Relaxed structures: TiSe2

In TiSe2 at 2 GPa, every Ti atom was replaced by Zr, Hf or Ta. Each began in the structure of TiSe2, and the atoms and the lattice relaxed at 2 GPa within its symmetry.

ZrSe2 (P-3m1), at 2 GPa, relaxed in PBE+D3(BJ) (GPAW):
{"group": "P-3m1", "cell": {"a": 3.686, "c": 5.866}, "sites": [["Se", "2d", "1/3", "2/3", 0.274], ["Zr", "1a", 0, 0, 0]]}
